Computed properties of AgCuPt (F-43m)

AgCuPt was modelled from AgCuAl (F-43m; itself made from PtAl2 by substitution) by replacing Al by Pt.

How was it computed?
Structure relaxed by PBEsol in a DFT program. Relaxed separately: the machine-learned potential PET-OMat-S.

Computing times, on virtual CPUs of a shared Intel Xeon (Granite Rapids) server
Method | k-points | One run
PBEsol | 11×11×11 | 20 s on 1 CPU
r2SCAN | 11×11×11 | 17 s on 1 CPU
PET-OMat-S | n/a | under 1 s on 1 CPU
One run is the wall time to compute the 3-atom cell from scratch, at fixed geometry with those k-points, plus any analysis of its bands, orbitals and charges, which differs between methods.

The plasma energy is the unscreened one, from the bands' slopes on the Fermi surface, which was sampled on a fine grid of its own, and not on the k-mesh. It is not the plasmon's energy, which is shifted by transitions between bands. Among metals that have been measured, Drude fits to optical data mostly come within 10% of such values for simple and noble metals. They are up to about 40% lower for transition metals and their compounds, and lower still for strongly correlated ones. Spin-orbit coupling can matter with Pt: in tests on metals with 5d elements, it lowered the plasma energy by 5% typically and 17% at most. The resistivity is only the part that phonons cause in a perfect, ordered crystal, by the Boltzmann equation with harmonic phonons and no thermal expansion. In tests, half of 39 compounds measured 1.2 to 2 times PBEsol's, in part from their defects. A third measured more, carbides often several times as much, and a few somewhat less. Spin-orbit coupling is left out, and can matter with Pt: in tests with Ta, W, Re, Ir and Pt, leaving it out put the resistivity 4 to 36% low.

What does the calculation predict?
Property | PBEsol | PET-OMat-S
Formation energy (eV/atom) | 0.301 | 0.242
Volume per atom (Å³) | 16.19 | 17.05
Resistivity from phonons at 300 K (mean over directions), in μΩ cm | 14.26 | n/a
Drude plasma energy (mean over directions), in eV | 2.82 | n/a

It has no band gap in PBEsol, and the states at the Fermi level are mainly Pt d and Cu d.

What is known of its stability?
At 0 K, PBEsol finds no imaginary vibration in a supercell of 81 atoms. In PBEsol it is unstable against its elements.

Where are the atoms?
The crystal is cubic (F-43m). Its primitive cell in JSON:
{"lattice_angstrom": [[0.0, 2.8962, 2.8962], [2.8962, 0.0, 2.8962], [2.8962, 2.8962, 0.0]], "species": ["Pt", "Cu", "Ag"], "fractional": [[0.25, 0.25, 0.25], [0.0, 0.0, 0.0], [0.75, 0.75, 0.75]]}